Monoclinic FeMn2Te4 from first principles

FeMn2Te4 was built from FeCr2Te4 (C2/m) by replacing Cr by Mn.

PBEsol: plane-wave DFT (VASP), gave the structure
PET-OMat-S: machine-learned potential, relaxed for itself
r2SCAN: meta-GGA DFT (VASP), at the PBEsol geometry

Computing times, on virtual CPUs of a shared Intel Xeon server
Method | k-points | One run
PBEsol (VASP) | 9×9×6 | not given
r2SCAN (VASP) | 9×9×6 | not given
PET-OMat-S | n/a | under 1 s on 1 CPU
PBEsol+DMFT (w2dynamics) | 8×6×8 | 15 min on 8 CPUs
One run is the wall time to compute the 7-atom cell from scratch, at fixed geometry with those k-points, plus any analysis of its bands, orbitals and charges, which differs between methods. DMFT's k-points and times are for primitive cells, which can have fewer atoms, and one run covers its bands and all the iterations of its loop.

The formation energy's elemental references include antiferromagnetic fcc Mn. The density of states is a broadened average over interpolated bands, and can be 20% or more from the value at the Fermi level itself. Bulk FeMn2Te4 was computed with parallel spins. At its relaxed geometry under PBEsol, one antiparallel start ends about 45 meV per magnetic atom higher, and no other order was tried.

Monoclinic, C2/m (No. 12), with a = 12.809 Å, b = 3.959 Å, c = 6.687 Å, β = 121.0°
Mn 4i (0.2488, 0, 0.267)
Fe 2a (0, 0, 0)
Te 4i (0.1134, 0, 0.456), 4i (0.3785, 0, 0.043)

Property | PBEsol | PET-OMat-S | r2SCAN
Formation energy (eV/atom) | −0.113 | −0.134 | n/a
Spin moment per atom (μB) | 1.08 | n/a | 1.42
Volume per atom (Å³) | 20.76 | 23.10 | n/a
Bulk modulus (GPa) | n/a | 37 | n/a
Density of states at E_F (states/eV per atom) | 0.73 | n/a | 0.47

It has no band gap in PBEsol, and the states at the Fermi level are mainly Mn d and Fe d. Dynamical mean-field theory (PBEsol+DMFT in w2dynamics; U = 6.6 eV and J = 0.82 eV on Fe d; U = 6 eV and J = 0.76 eV on Mn d; a static U of 2 eV on Te p) describes the paramagnet at 600 K. Such results depend on U and J, and some true Mott insulators stay metals. The paramagnet is a bad metal, in which d electrons of Mn scatter too strongly to form quasiparticles, so it has no mass enhancement. It has unscreened d moments of up to 3.2 μB.

At 0 K, PET-OMat-S finds no imaginary vibration in a supercell of 56 atoms.